Crystal record: Ga4Br3Cl (Cm)

This crystal was modelled from GaCl (Cmcm) by replacing 75% of the Cl by Br in an ordered pattern.

How was it computed?
Structure relaxed by rVV10 in our DFT code. Relaxed separately: the hybrid HSE06+D3(BJ) (VASP) and the machine-learned potential PET-MAD-S 1.6+D3(BJ).

Computing times, on virtual CPUs of a shared AMD EPYC server
Method | k-points | One run
rVV10 (our DFT code) | 5×5×5 | 56 s on 1 CPU
r2SCAN+D3(BJ) (GPAW) | 5×5×5 | not given
HSE06+D3(BJ) (VASP) | 3×3×3 | not given
PET-MAD-S 1.6+D3(BJ) | n/a | under 1 s on 1 CPU
One run is the wall time to compute the 8-atom cell from scratch, at fixed geometry with those k-points, plus any analysis of its bands, orbitals and charges, which differs between methods. Semilocal runs correct the energies, forces and stresses of HSE06+D3(BJ) (VASP) for a coarse k-mesh, and a single run's time leaves them out.

The formation energy's elemental references include the Br2 molecule. HSE06+D3(BJ) (VASP): In tests on layered crystals, this functional made a layer's own lattice about 1% too small, and put the layers about 3% too close. The HSE06+D3(BJ) k-mesh is coarse, which can put its gap about 0.1 eV off. The geometry comes from the rVV10 functional, which tends to make lattice constants too large, by up to about 3%.

What does the calculation predict?
Band gap (eV): rVV10 gives 0.09, HSE06+D3(BJ) gives 1.31
Formation energy (eV/atom): rVV10 gives −0.799, HSE06+D3(BJ) gives −0.761, PET-MAD-S 1.6+D3(BJ) gives −0.781
Volume per atom (Å³): rVV10 gives 29.20, HSE06+D3(BJ) gives 27.84, PET-MAD-S 1.6+D3(BJ) gives 28.19
Bulk modulus (GPa): rVV10 gives 18, PET-MAD-S 1.6+D3(BJ) gives 19
Harmonic-mean electron mass (m_e): HSE06+D3(BJ) gives 0.199

The rVV10 gap is so narrow that the bands may be crossed or inverted.

What is known of its stability?
At 0 K, rVV10 finds no imaginary vibration at the zone centre.

Where are the atoms?
The crystal is monoclinic (Cm). Its primitive cell in POSCAR format:
Ga4Br3Cl
1.0
0 -6.3201 1.9585
-4.749 0.007 -3.8939
4.749 0.007 -3.8939
Br Cl Ga
3 1 4
Direct
0.6646 0.282 0.0483
0.6646 0.7983 0.532
0.335 0.2108 0.4608
0.3215 0.7052 0.9552
0.9382 0.1095 0.8593
0.9382 0.6093 0.3595
0.0685 0.3999 0.6499
0.0693 0.8849 0.1349